Crystal record: Zr4AsSe3S2 (C2/m)

This crystal was derived from Zr4AsSe5 (C2/m) by replacing 40% of the Se by S in an ordered pattern.

Structure relaxed by r2SCAN in our DFT code. Also run on that structure: the hybrid HSE06 (our DFT code). Relaxed separately: PBEsol (our DFT code) and the machine-learned potential SevenNet-0.

Computing times, on virtual CPUs of a shared AMD EPYC server
Method | k-points | One run
r2SCAN (our DFT code) | 8×4×8 | 1.8 min on 1 CPU
r2SCAN (VASP) | 8×4×8 | not given
PBEsol (our DFT code) | 8×4×8 | 67 s on 1 CPU
TM (VASP) | 8×4×8 | not given
r2SCAN+D3(BJ)-ATM (our DFT code) | 8×4×8 | 80 s on 2 CPUs
HSE06 (our DFT code) | 8×4×8 | 64 s on 8 CPUs
HSE12s (our DFT code) | 8×4×8 | 77 s on 8 CPUs
SevenNet-0 | n/a | under 1 s on 1 CPU
One run is the wall time to compute the 10-atom cell from scratch, at fixed geometry with those k-points, plus any analysis of its bands, orbitals and charges, which differs between methods.

The formation energy's elemental references include the S8 molecule. HSE06 tends to make a metal's bands too wide and its moments too large, so a GGA is often nearer to measurement. The density of states is a broadened average over interpolated bands, and can be 20% or more from the value at the Fermi level itself.

{"space_group": "C2/m (No. 12)", "abc_angstrom": [16.149, 3.793, 7.699], "angles": [90, 103.08, 90], "sites": [["As", "2a", 0, 0, 0], ["Se", "2c", 0, 0, 0.5], ["S", "4i", 0.333, 0, 0.1619], ["Se", "4i", 0.6704, 0, 0.3285], ["Zr", "4i", 0.1706, 0, 0.079], ["Zr", "4i", 0.5002, 0, 0.2405]]}

Method | Formation energy (eV/atom) | Volume per atom (Å³) | Bulk modulus (GPa) | Density of states within 0.4 eV of E_F (states/eV per atom)
r2SCAN | −1.594 | 22.97 | n/a | 0.38
HSE06 | n/a | n/a | n/a | 0.31
PBEsol | −1.420 | 22.03 | n/a | 0.39
SevenNet-0 | −1.366 | 23.42 | 56 | n/a

It has no band gap in r2SCAN, and the states at the Fermi level are mainly Zr d. It has none in HSE06 or HSE12s either. The tight-binding model GFN1-xTB has no result, as it relaxes the crystal to another structure.

At 0 K, SevenNet-0 finds no imaginary vibration in a supercell of 20 atoms. Its r2SCAN energy of mixing from Zr4AsSe5 and Zr4AsS5 in the C2/m structure is −4 meV/atom.